Relaxed structures: SrInClBr2

In SrInClBr2, a fraction x of the In atoms was replaced by Tl. Every composition used one cell of 10 atoms with 2 of these sites, and the atoms and the lattice relaxed.

SrInClBr2 (P21/m), relaxed in vdW-DF3-opt1 (Quantum ESPRESSO):
{"group": "P2_1/m", "cell": {"a": 7.523, "b": 4.674, "c": 9.203, "beta": 91.51}, "sites": [["Br", "2e", 0.0156, 0.75, 0.6877], ["Br", "2e", 0.3571, 0.25, 0.8938], ["Cl", "2e", 0.3605, 0.75, 0.4111], ["In", "2e", 0.216, 0.75, 0.0763], ["Sr", "2e", 0.2512, 0.25, 0.5742]]}

Sr2TlInCl2Br4 (Pm), relaxed in PBEsol (our DFT code):
{"group": "Pm", "cell": {"a": 7.516, "b": 4.715, "c": 9.315, "beta": 90.19}, "sites": [["Br", "1a", 0.0053, 0, 0.3153], ["Br", "1a", 0.6508, 0, 0.8927], ["Br", "1b", 0.3402, 0.5, 0.1072], ["Br", "1b", 0.9914, 0.5, 0.6829], ["Cl", "1a", 0.3633, 0, 0.5812], ["Cl", "1b", 0.6351, 0.5, 0.4172], ["In", "1a", 0.2407, 0, 0.9084], ["Sr", "1a", 0.751, 0, 0.5768], ["Sr", "1b", 0.2476, 0.5, 0.4239], ["Tl", "1b", 0.7747, 0.5, 0.0945]]}

Sr2TlInCl2Br4 (Pm), relaxed in vdW-DF3-opt1 (Quantum ESPRESSO):
{"group": "Pm", "cell": {"a": 7.506, "b": 4.699, "c": 9.241, "beta": 90.75}, "sites": [["Br", "1a", 0.3455, 0, 0.8929], ["Br", "1a", 0.9867, 0, 0.3133], ["Br", "1b", 0.0089, 0.5, 0.6872], ["Br", "1b", 0.6442, 0.5, 0.1066], ["Cl", "1a", 0.6374, 0, 0.5865], ["Cl", "1b", 0.3602, 0.5, 0.4156], ["In", "1b", 0.2281, 0.5, 0.0842], ["Sr", "1a", 0.2487, 0, 0.5752], ["Sr", "1b", 0.7485, 0.5, 0.4238], ["Tl", "1a", 0.7918, 0, 0.9147]]}

SrTlClBr2 (P21/m), relaxed in PBEsol (our DFT code):
{"group": "P2_1/m", "cell": {"a": 7.518, "b": 4.704, "c": 9.5, "beta": 92.49}, "sites": [["Br", "2e", 0.005, 0.75, 0.6793], ["Br", "2e", 0.3254, 0.75, 0.1099], ["Cl", "2e", 0.3678, 0.25, 0.5775], ["Sr", "2e", 0.2453, 0.75, 0.4212], ["Tl", "2e", 0.2466, 0.25, 0.894]]}

SrTlClBr2 (P21/m), relaxed in vdW-DF3-opt1 (Quantum ESPRESSO):
{"group": "P2_1/m", "cell": {"a": 7.476, "b": 4.703, "c": 9.406, "beta": 91.0}, "sites": [["Br", "2e", 0.0015, 0.25, 0.3165], ["Br", "2e", 0.3355, 0.75, 0.1096], ["Cl", "2e", 0.3639, 0.25, 0.5808], ["Sr", "2e", 0.2474, 0.75, 0.4221], ["Tl", "2e", 0.2286, 0.25, 0.9016]]}
